Relaxed structures: FeRh4Co

One point defect at a time was put into FeRh4Co: Co-on-Fe antisite; Rh vacancy (next to 4 Co and 8 Rh); Fe-on-Rh antisite (next to 4 Fe and 8 Rh). The perfect cell has 48 atoms. Its lattice was held, and the atoms relaxed.

FeRh4Co (Pmmm), spin-polarized, relaxed in r2SCAN:
{"group": "Pmmm", "cell": {"a": 3.83, "b": 3.832, "c": 10.78}, "sites": [["Co", "1d", 0.5, 0, 0.5], ["Co", "1g", 0, 0.5, 0.5], ["Fe", "1a", 0, 0, 0], ["Fe", "1f", 0.5, 0.5, 0], ["Rh", "2q", 0, 0, 0.3405], ["Rh", "2r", 0, 0.5, 0.1615], ["Rh", "2s", 0.5, 0, 0.1618], ["Rh", "2t", 0.5, 0.5, 0.3395]]}

FeRh4Co (started in Pmmm), spin-polarized, relaxed in PBEsol (doubtful):
{"group": "P4/mmm", "cell": {"a": 3.749, "c": 10.799}, "sites": [["Co", "2e", 0, 0.5, 0.5], ["Fe", "1a", 0, 0, 0], ["Fe", "1c", 0.5, 0.5, 0], ["Rh", "2g", 0, 0, 0.3401], ["Rh", "2h", 0.5, 0.5, 0.34], ["Rh", "4i", 0, 0.5, 0.1605]]}

A neutral Co-on-Fe antisite in FeRh4Co (Pmmm), 48-atom cell, spin-polarized, relaxed in r2SCAN:
{"group": "Immm", "cell": {"a": 7.66, "b": 7.665, "c": 21.56}, "sites": [["Co", "2a", 0, 0, 0], ["Co", "8l", 0, 0.25, 0.2501], ["Co", "8m", 0.2496, 0.5, 0.2499], ["Fe", "2b", 0, 0.5, 0.5], ["Fe", "2c", 0, 0, 0.5], ["Fe", "2d", 0, 0.5, 0], ["Fe", "8n", 0.249, 0.249, 0], ["Rh", "4i", 0, 0, 0.1704], ["Rh", "4i", 0, 0, 0.3299], ["Rh", "4j", 0, 0.5, 0.1697], ["Rh", "4j", 0, 0.5, 0.3303], ["Rh", "8l", 0, 0.2502, 0.4194], ["Rh", "8l", 0, 0.2507, 0.0809], ["Rh", "8m", 0.2496, 0, 0.4194], ["Rh", "8m", 0.2499, 0, 0.081], ["Rh", "16o", 0.25, 0.2499, 0.3302]]}

A neutral Co-on-Fe antisite in FeRh4Co (Pmmm), 48-atom cell, spin-polarized, relaxed in PBEsol (doubtful):
{"group": "I4/mmm", "cell": {"a": 7.499, "c": 21.597}, "sites": [["Co", "2a", 0, 0, 0], ["Co", "16n", 0, 0.2503, 0.2502], ["Fe", "2b", 0, 0, 0.5], ["Fe", "4c", 0, 0.5, 0], ["Fe", "8h", 0.2484, 0.2484, 0], ["Rh", "4e", 0, 0, 0.1701], ["Rh", "4e", 0, 0, 0.3302], ["Rh", "8g", 0, 0.5, 0.1698], ["Rh", "16m", 0.25, 0.25, 0.3299], ["Rh", "16n", 0, 0.2494, 0.0805], ["Rh", "16n", 0, 0.2501, 0.4199]]}

A neutral Rh vacancy (next to 4 Co and 8 Rh) in FeRh4Co (Pmmm), 48-atom cell, spin-polarized, relaxed in r2SCAN:
{"group": "Imm2", "cell": {"a": 7.66, "b": 7.665, "c": 21.56}, "sites": [["Co", "4c", 0.2475, 0, 0.7482], ["Co", "4c", 0.2489, 0.5, 0.7504], ["Co", "4d", 0, 0.2468, 0.7478], ["Co", "4d", 0, 0.2514, 0.2501], ["Fe", "2a", 0, 0, 0.5009], ["Fe", "2a", 0, 0, 0.9995], ["Fe", "2b", 0, 0.5, 0.0018], ["Fe", "2b", 0, 0.5, 0.5017], ["Fe", "8e", 0.2491, 0.2493, 0.5003], ["Rh", "2a", 0, 0, 0.1715], ["Rh", "2a", 0, 0, 0.3292], ["Rh", "2a", 0, 0, 0.8283], ["Rh", "2b", 0, 0.5, 0.1699], ["Rh", "2b", 0, 0.5, 0.3296], ["Rh", "2b", 0, 0.5, 0.67], ["Rh", "2b", 0, 0.5, 0.8293], ["Rh", "4c", 0.2471, 0, 0.5824], ["Rh", "4c", 0.2484, 0.5, 0.4189], ["Rh", "4c", 0.2487, 0, 0.0808], ["Rh", "4c", 0.2498, 0.5, 0.9191], ["Rh", "4d", 0, 0.2478, 0.5823], ["Rh", "4d", 0, 0.2492, 0.0806], ["Rh", "4d", 0, 0.2496, 0.4192], ["Rh", "4d", 0, 0.2502, 0.9192], ["Rh", "8e", 0.2488, 0.2486, 0.6697], ["Rh", "8e", 0.2493, 0.2492, 0.8299]]}

A neutral Rh vacancy (next to 4 Co and 8 Rh) in FeRh4Co (Pmmm), 48-atom cell, spin-polarized, relaxed in PBEsol (doubtful):
{"group": "I4mm", "cell": {"a": 7.499, "c": 21.597}, "sites": [["Co", "8d", 0, 0.2433, 0.7482], ["Co", "8d", 0, 0.2471, 0.2501], ["Fe", "2a", 0, 0, 0], ["Fe", "2a", 0, 0, 0.5009], ["Fe", "4b", 0, 0.5, 0.0011], ["Fe", "8c", 0.2497, 0.2497, 0.5004], ["Rh", "2a", 0, 0, 0.1701], ["Rh", "2a", 0, 0, 0.3309], ["Rh", "2a", 0, 0, 0.8301], ["Rh", "4b", 0, 0.5, 0.1704], ["Rh", "4b", 0, 0.5, 0.3288], ["Rh", "8c", 0.2471, 0.2471, 0.6703], ["Rh", "8c", 0.2496, 0.2496, 0.8294], ["Rh", "8d", 0, 0.2488, 0.5813], ["Rh", "8d", 0, 0.2501, 0.0803], ["Rh", "8d", 0, 0.2504, 0.4199], ["Rh", "8d", 0, 0.2507, 0.9195]]}

A neutral Fe-on-Rh antisite (next to 4 Fe and 8 Rh) in FeRh4Co (Pmmm), 48-atom cell, spin-polarized, relaxed in r2SCAN:
48
Lattice="-5.4196 5.4196 0 5.4166 5.4166 0 -5.4181 0.0015 -10.7798" pbc="T T T"
Fe -5.419 5.42 -10.775
Fe -2.712 8.128 -10.775
Rh -1.356 4.064 -9.06
Rh -4.064 1.356 -9.04
Rh -4.098 4.065 -9.044
Rh -6.775 6.741 -9.044
Rh -4.066 6.774 -9.039
Rh -1.356 6.806 -9.044
Rh -4.033 9.483 -9.044
Fe -6.774 4.066 -8.91
Rh -5.413 2.705 -7.133
Rh -2.709 2.711 -7.112
Rh -8.134 5.426 -7.133
Rh -5.425 5.414 -7.113
Rh -2.717 5.425 -7.129
Rh -0.003 5.417 -7.112
Rh -5.414 8.122 -7.129
Rh -2.706 8.133 -7.113
Co -1.355 1.359 -5.393
Co -6.774 4.066 -5.396
Co -4.061 4.065 -5.393
Co -1.356 4.064 -5.404
Co 1.35 4.063 -5.393
Co -4.066 6.774 -5.377
Co -1.357 6.769 -5.393
Co 1.353 6.772 -5.373
Rh -2.706 2.714 -3.672
Rh -0.006 2.714 -3.656
Rh -5.421 5.418 -3.677
Rh -2.706 5.414 -3.656
Rh -0.005 5.414 -3.672
Rh 2.707 5.418 -3.661
Rh -2.71 8.129 -3.677
Rh -0.002 8.127 -3.661
Rh -1.357 1.357 -1.74
Rh -4.062 4.063 -1.74
Rh -1.356 4.064 -1.712
Rh 1.351 4.065 -1.74
Rh -4.066 6.774 -1.742
Rh -1.354 6.771 -1.74
Rh 1.353 6.772 -1.744
Rh -1.357 9.482 -1.746
Fe 0.011 2.697 -0.017
Fe -5.418 5.421 -0.005
Fe -2.723 5.431 -0.017
Fe 2.704 5.421 -0.002
Fe -2.713 8.127 -0.005
Fe 0.001 8.124 -0.002
